Orthorhombic Sc2YAlN4 from first principles

Sc2YAlN4 was modelled from Sc2InAlN4 (P4mm; itself made from ScN by substitution) by replacing In by Y, then rearranging the Al and Y atoms into a pattern of space group Cmm2.

How was it computed?
The geometry is from HSE06 (VASP, 520 eV cutoff) under symmetry constraints. Values from r2SCAN (VASP) follow a separate relaxation.

Computing times, on virtual CPUs of a shared Intel Xeon server
Method | k-points | One run
HSE06 (VASP) | 3×3×2 | 25 min on 16 CPUs
r2SCAN (VASP) | 5×5×3 | 2.9 min on 8 CPUs
HLE17 (VASP) | 5×5×3 | 7 min on 4 CPUs
r2SCAN50 (VASP) | 3×3×2 | 19 min on 16 CPUs
One run is the wall time to compute the 24-atom cell from scratch, at fixed geometry with those k-points, plus any analysis of its bands, orbitals and charges, which differs between methods. Semilocal runs correct the energies, forces and stresses of HSE06 (VASP) for a coarse k-mesh, and a single run's time leaves them out.

A machine-learned potential finds that this structure, once disturbed, distorts and gains at least 10 meV per atom. The HSE06 k-mesh is coarse, which can put its gap about 0.1 eV off.

Where are the atoms?
The crystal is orthorhombic, Cmm2 (No. 35), with a = 4.529 Å, b = 13.302 Å, c = 9.282 Å. Its sites are N 4e (0, 0.3319, 0.239), 2a (0, 0, 0.249), 4e (0, 0.1508, 0.484), 2b (0, 1/2, 0.488), 4e (0, 0.3195, 0.761), 2a (0, 0, 0.767), 4e (0, 0.1663, 0.994), 2b (0, 1/2, 0.006); Al 4e (0, 0.1705, 0.782), 2a (0, 0, 0.468); Y 2b (0, 1/2, 0.748), 4e (0, 0.3321, 0.505); Sc 4e (0, 0.3335, 0.004), 2a (0, 0, 0.000), 4e (0, 0.1659, 0.246), 2b (0, 1/2, 0.247).

What does the calculation predict?
Property | Method and value
Band gap (eV) | HSE06 gives 1.44, r2SCAN gives 0.83
Formation energy (eV/atom) | HSE06 gives −1.705, r2SCAN gives −1.808
Volume per atom (Å³) | HSE06 gives 11.65, r2SCAN gives 11.79
Harmonic-mean electron mass (m_e) | r2SCAN gives 0.301

In HSE06 the gap is direct in this ordered cell; the valence edge is mainly N p; the conduction edge is mainly Sc d. r2SCAN50 typically makes a semiconductor's gap 2.2 eV too wide. The hybrid r2SCAN50 in the program VASP disagrees on the band gap, giving 4.15 eV. PBEsol in the program VASP disagrees on the band gap, giving 0.30 eV.

What is known of its stability?
At 0 K, the machine-learned potential PET-OMat-S finds it unstable, with imaginary vibration at the zone centre (down to 220i cm⁻¹). In HSE06 another ordering, of space group Cm, lies 9 meV/atom lower.